Relaxed structures: TiW2NbSe8

In TiW2NbSe8, one W atom in 8 was replaced by Mo, Sb or Ta. All runs used one cell of 48 atoms, in which the atoms and the lattice relaxed.

Mo substituting for W in TiW2NbSe8 (P-6m2), 1 in 8, relaxed in r2SCAN+rVV10:
{"group": "P3m1", "cell": {"a": 6.767, "c": 25.941}, "sites": [["Mo", "1a", 0, 0, 0.7497], ["Nb", "1b", "1/3", "2/3", 0.9999], ["Nb", "3d", 0.3444, 0.1722, 0.9999], ["Se", "1a", 0, 0, 0.0631], ["Se", "1a", 0, 0, 0.4374], ["Se", "1a", 0, 0, 0.5627], ["Se", "1a", 0, 0, 0.9367], ["Se", "1b", "1/3", "2/3", 0.1874], ["Se", "1b", "1/3", "2/3", 0.3134], ["Se", "1b", "1/3", "2/3", 0.6868], ["Se", "1b", "1/3", "2/3", 0.8124], ["Se", "3d", 0, 0.5, 0.4374], ["Se", "3d", 0.0018, 0.5009, 0.9342], ["Se", "3d", 0.0018, 0.5009, 0.0656], ["Se", "3d", 0.3332, 0.1666, 0.1874], ["Se", "3d", 0.3333, 0.1667, 0.3134], ["Se", "3d", 0.3337, 0.1669, 0.8127], ["Se", "3d", 0.3339, 0.1669, 0.6866], ["Se", "3d", 0.5, 0.0001, 0.5627], ["Ti", "1b", "1/3", "2/3", 0.5001], ["Ti", "3d", "1/3", "1/6", 0.5], ["W", "1a", 0, 0, 0.2504], ["W", "3d", 0.5, 0.0001, 0.2504], ["W", "3d", 0.5007, 0.0014, 0.7497]]}

Mo substituting for W in TiW2NbSe8 (P-6m2), 1 in 8, relaxed in rVV10:
{"group": "P3m1", "cell": {"a": 6.859, "c": 26.039}, "sites": [["Mo", "1a", 0, 0, 0.7492], ["Nb", "1b", "1/3", "2/3", 0.9999], ["Nb", "3d", 0.3334, 0.1667, 0.9999], ["Se", "1a", 0, 0, 0.066], ["Se", "1a", 0, 0, 0.4367], ["Se", "1a", 0, 0, 0.5634], ["Se", "1a", 0, 0, 0.9338], ["Se", "1b", "1/3", "2/3", 0.1868], ["Se", "1b", "1/3", "2/3", 0.3149], ["Se", "1b", "1/3", "2/3", 0.6853], ["Se", "1b", "1/3", "2/3", 0.813], ["Se", "3d", 0, 0.5, 0.066], ["Se", "3d", 0.0001, 0.5, 0.4367], ["Se", "3d", 0.3333, 0.1667, 0.3149], ["Se", "3d", 0.3333, "1/6", 0.1868], ["Se", "3d", 0.3337, 0.1668, 0.6852], ["Se", "3d", 0.3337, 0.1668, 0.8132], ["Se", "3d", 0.5, 0, 0.9338], ["Se", "3d", 0.5, 0.0001, 0.5634], ["Ti", "1b", "1/3", "2/3", 0.5002], ["Ti", "3d", 0.3333, "1/6", 0.5], ["W", "1a", 0, 0, 0.2508], ["W", "3d", 0, 0.5, 0.2508], ["W", "3d", 0.5007, 0.0014, 0.7492]]}

Sb substituting for W in TiW2NbSe8 (P-6m2), 1 in 8, relaxed in r2SCAN+rVV10:
{"group": "P3m1", "cell": {"a": 6.861, "c": 25.814}, "sites": [["Nb", "1b", "1/3", "2/3", 0.9997], ["Nb", "3d", 0.3211, 0.1606, 0.9996], ["Sb", "1a", 0, 0, 0.7498], ["Se", "1a", 0, 0, 0.0666], ["Se", "1a", 0, 0, 0.4379], ["Se", "1a", 0, 0, 0.5628], ["Se", "1a", 0, 0, 0.9326], ["Se", "1b", "1/3", "2/3", 0.1876], ["Se", "1b", "1/3", "2/3", 0.3132], ["Se", "1b", "1/3", "2/3", 0.688], ["Se", "1b", "1/3", "2/3", 0.8115], ["Se", "3d", 0.0004, 0.5002, 0.5627], ["Se", "3d", 0.3334, 0.1667, 0.3131], ["Se", "3d", 0.3335, 0.1668, 0.1877], ["Se", "3d", 0.3533, 0.1766, 0.685], ["Se", "3d", 0.3537, 0.1768, 0.8145], ["Se", "3d", 0.5001, 0.0003, 0.4377], ["Se", "3d", 0.5007, 0.0015, 0.9357], ["Se", "3d", 0.5009, 0.0018, 0.0636], ["Ti", "1b", "1/3", "2/3", 0.4995], ["Ti", "3d", 0.3334, 0.1667, 0.5004], ["W", "1a", 0, 0, 0.2504], ["W", "3d", 0.0001, 0.5, 0.2504], ["W", "3d", 0.5034, 0.0068, 0.7497]]}

Sb substituting for W in TiW2NbSe8 (P-6m2), 1 in 8, relaxed in rVV10:
{"group": "P3m1", "cell": {"a": 6.959, "c": 25.866}, "sites": [["Nb", "1b", "1/3", "2/3", 0.9999], ["Nb", "3d", 0.3422, 0.1711, 0.9996], ["Sb", "1a", 0, 0, 0.7493], ["Se", "1a", 0, 0, 0.0638], ["Se", "1a", 0, 0, 0.4375], ["Se", "1a", 0, 0, 0.564], ["Se", "1a", 0, 0, 0.9354], ["Se", "1b", "1/3", "2/3", 0.1871], ["Se", "1b", "1/3", "2/3", 0.3146], ["Se", "1b", "1/3", "2/3", 0.6868], ["Se", "1b", "1/3", "2/3", 0.8118], ["Se", "3d", 0.0012, 0.5006, 0.066], ["Se", "3d", 0.0015, 0.5008, 0.5633], ["Se", "3d", 0.0022, 0.5011, 0.9334], ["Se", "3d", 0.3332, 0.1666, 0.187], ["Se", "3d", 0.3334, 0.1667, 0.3147], ["Se", "3d", 0.3556, 0.1778, 0.6829], ["Se", "3d", 0.3557, 0.1779, 0.8157], ["Se", "3d", 0.5006, 0.0013, 0.4368], ["Ti", "1b", "1/3", "2/3", 0.4981], ["Ti", "3d", 0.3335, 0.1667, 0.5008], ["W", "1a", 0, 0, 0.2509], ["W", "3d", 0.5001, 0.0001, 0.2508], ["W", "3d", 0.5045, 0.009, 0.7493]]}

Ta substituting for W in TiW2NbSe8 (P-6m2), 1 in 8, relaxed in r2SCAN+rVV10:
{"group": "P3m1", "cell": {"a": 6.787, "c": 25.944}, "sites": [["Nb", "1b", "1/3", "2/3", 0.9999], ["Nb", "3d", 0.3239, 0.1619, 0.9999], ["Se", "1a", 0, 0, 0.0666], ["Se", "1a", 0, 0, 0.4375], ["Se", "1a", 0, 0, 0.5626], ["Se", "1a", 0, 0, 0.9332], ["Se", "1b", "1/3", "2/3", 0.1875], ["Se", "1b", "1/3", "2/3", 0.3134], ["Se", "1b", "1/3", "2/3", 0.6868], ["Se", "1b", "1/3", "2/3", 0.812], ["Se", "3d", 0.0002, 0.5001, 0.4377], ["Se", "3d", 0.3334, 0.1667, 0.3134], ["Se", "3d", 0.3334, 0.1667, 0.1876], ["Se", "3d", 0.3373, 0.1687, 0.686], ["Se", "3d", 0.3375, 0.1687, 0.8128], ["Se", "3d", 0.5001, 0.0001, 0.5627], ["Se", "3d", 0.5007, 0.0013, 0.9355], ["Se", "3d", 0.5007, 0.0014, 0.0643], ["Ta", "1a", 0, 0, 0.7494], ["Ti", "1b", "1/3", "2/3", 0.5003], ["Ti", "3d", 0.3333, 0.1667, 0.5001], ["W", "1a", 0, 0, 0.2505], ["W", "3d", 0, 0.5, 0.2505], ["W", "3d", 0.5004, 0.0009, 0.7494]]}

Ta substituting for W in TiW2NbSe8 (P-6m2), 1 in 8, relaxed in rVV10:
{"group": "P3m1", "cell": {"a": 6.878, "c": 26.039}, "sites": [["Nb", "1b", "1/3", "2/3", 0], ["Nb", "3d", 0.3333, 0.1666, 0], ["Se", "1a", 0, 0, 0.066], ["Se", "1a", 0, 0, 0.4368], ["Se", "1a", 0, 0, 0.5633], ["Se", "1a", 0, 0, 0.934], ["Se", "1b", "1/3", "2/3", 0.1869], ["Se", "1b", "1/3", "2/3", 0.3148], ["Se", "1b", "1/3", "2/3", 0.6854], ["Se", "1b", "1/3", "2/3", 0.8128], ["Se", "3d", 0.0001, 0.5, 0.934], ["Se", "3d", 0.0001, 0.5001, 0.5633], ["Se", "3d", "1/3", "1/6", 0.1869], ["Se", "3d", 0.3334, 0.1667, 0.3148], ["Se", "3d", 0.3371, 0.1685, 0.6846], ["Se", "3d", 0.3372, 0.1686, 0.8135], ["Se", "3d", 0.5, 0, 0.066], ["Se", "3d", 0.5, 0.0001, 0.4368], ["Ta", "1a", 0, 0, 0.749], ["Ti", "1b", "1/3", "2/3", 0.5], ["Ti", "3d", 0.3333, 0.1666, 0.5001], ["W", "1a", 0, 0, 0.2509], ["W", "3d", 0.5, 0, 0.2508], ["W", "3d", 0.5004, 0.0009, 0.749]]}
